Relaxed structures: ZrTiSi

The outermost plane of Zr on both faces of a (001) film of ZrTiSi was replaced by V, Nb or Hf. The film has 6 atoms in its cell. They relaxed, at the in-plane lattice that an earlier step gave it.

A (001) film of ZrTiSi, about 7 Å thick (on the ordered crystal's own axes), relaxed in PBEsol:
6
Lattice="3.7346 0 0 0 3.7346 0 0 0 18.2578" pbc="T T F"
Zr 1.867 1.867 6.641
Si 0 0 7.231
Ti 1.867 0 9.129
Ti 0 1.867 9.129
Si 0 0 11.027
Zr 1.867 1.867 11.617

A (001) film of ZrTiSi, about 7 Å thick (on the ordered crystal's own axes), relaxed in r2SCAN:
6
Lattice="3.7346 0 0 0 3.7346 0 0 0 18.2578" pbc="T T F"
Zr 1.867 1.867 6.602
Si 0 0 7.211
Ti 1.867 0 9.129
Ti 0 1.867 9.129
Si 0 0 11.047
Zr 1.867 1.867 11.656

A (001) film of ZrTiSi, about 7 Å thick (on the ordered crystal's own axes), with V for the outermost Zr, spin-polarized, relaxed in PBEsol:
6
Lattice="3.7346 0 0 0 3.7346 0 0 0 17.9789" pbc="T T F"
V 1.867 1.867 6.947
Si 0 0 7.064
Ti 1.867 0 8.989
Ti 0 1.867 8.989
Si 0 0 10.915
V 1.867 1.867 11.032

A (001) film of ZrTiSi, about 7 Å thick (on the ordered crystal's own axes), with V for the outermost Zr, spin-polarized, relaxed in r2SCAN (doubtful):
6
Lattice="3.7346 0 0 0 3.7346 0 0 0 17.9789" pbc="T T F"
V 1.867 1.867 6.747
Si 0 0 7.015
Ti 1.867 0 8.989
Ti 0 1.867 8.989
Si 0 0 10.964
V 1.867 1.867 11.232

A (001) film of ZrTiSi, about 7 Å thick (on the ordered crystal's own axes), with Nb for the outermost Zr, relaxed in PBEsol:
6
Lattice="3.7346 0 0 0 3.7346 0 0 0 17.9789" pbc="T T F"
Nb 1.867 1.867 6.783
Si 0 0 7.045
Ti 1.867 0 8.989
Ti 0 1.867 8.989
Si 0 0 10.934
Nb 1.867 1.867 11.196

A (001) film of ZrTiSi, about 7 Å thick (on the ordered crystal's own axes), with Nb for the outermost Zr, relaxed in r2SCAN:
6
Lattice="3.7346 0 0 0 3.7346 0 0 0 17.9789" pbc="T T F"
Nb 1.867 1.867 6.763
Si 0 0 7.023
Ti 1.867 0 8.989
Ti 0 1.867 8.989
Si 0 0 10.955
Nb 1.867 1.867 11.216

A (001) film of ZrTiSi, about 7 Å thick (on the ordered crystal's own axes), with Hf for the outermost Zr, relaxed in PBEsol:
6
Lattice="3.7346 0 0 0 3.7346 0 0 0 17.9789" pbc="T T F"
Hf 1.867 1.867 6.571
Si 0 0 7.074
Ti 1.867 0 8.989
Ti 0 1.867 8.989
Si 0 0 10.905
Hf 1.867 1.867 11.408

A (001) film of ZrTiSi, about 7 Å thick (on the ordered crystal's own axes), with Hf for the outermost Zr, relaxed in r2SCAN:
6
Lattice="3.7346 0 0 0 3.7346 0 0 0 17.9789" pbc="T T F"
Hf 1.867 1.867 6.538
Si 0 0 7.052
Ti 1.867 0 8.989
Ti 0 1.867 8.989
Si 0 0 10.927
Hf 1.867 1.867 11.441
